Crystal record: TiWCoPtSi4 (Cm)

This crystal was derived from TiWNi2Si4 (Pm; itself made from TiSi by substitution) by replacing Ni by Pt, then replacing 50% of the Pt by Co in an ordered pattern.

The geometry is from r2SCAN (VASP, 450 eV cutoff) under symmetry constraints. Single-point runs followed with the hybrid HSE06 (VASP). Values from PBEsol (VASP) follow a separate relaxation.

Computing times, on virtual CPUs of a shared Intel Xeon server
Method | k-points | One run
r2SCAN (VASP) | 6×6×6 | not given
r2SCAN (GPAW) | 6×6×6 | 20 min on 8 CPUs
PBEsol (VASP) | 6×6×6 | not given
HSE06 (VASP) | 6×6×6 | not given
One run is the wall time to compute the 16-atom cell from scratch, at fixed geometry with those k-points, plus any analysis of its bands, orbitals and charges, which differs between methods. HSE06 (VASP) takes its exact exchange from every second k-point along each axis.

A machine-learned potential finds that this structure, once disturbed, distorts and gains at least 6 meV per atom. The properties listed below are for a state with no moment on Co. HSE06 tends to make a metal's bands too wide and its moments too large, so a GGA is often nearer to measurement. The density of states is a broadened average over interpolated bands, and can be 20% or more from the value at the Fermi level itself.

The crystal is monoclinic (Cm). Its primitive cell in extended XYZ format, in Å:
16
Lattice="-4.9841 3.1496 -0.0015 4.9841 3.1496 0.0015 0.0021 -3.1496 -7.0935" pbc="T T T"
Si -0.335 1.575 -3.562
Si 4.653 1.575 -3.471
Si 1.858 3.157 -3.547
Si 1.858 -0.007 -3.547
Si 0.579 0.195 -7.092
Si -4.405 -0.195 -7.093
Si -1.929 4.724 -0.026
Si -2.236 1.575 -0.043
Ti -1.251 -0.03 -5.3
Ti 3.733 0.03 -5.298
Co -3.747 1.575 -1.814
Co 1.246 1.575 -5.263
Pt 1.25 1.575 -1.668
Pt 1.246 -1.575 -5.441
W -1.251 0.027 -1.792
W -1.251 3.122 -1.792

Property | Method and value
Formation energy (eV/atom) | r2SCAN gives −0.318, PBEsol gives −0.450
Volume per atom (Å³) | r2SCAN gives 13.92, PBEsol gives 13.72
Density of states within 0.4 eV of E_F (states/eV per atom) | r2SCAN gives 0.49, HSE06 gives 0.35, PBEsol gives 0.53

It has no band gap in r2SCAN, and the states at the Fermi level are mainly Co d, Ti d and W d. It has none in HSE06 either.

At 0 K, the machine-learned potential PET-OMat-S finds it unstable, with imaginary vibration at the zone centre (down to 71i cm⁻¹).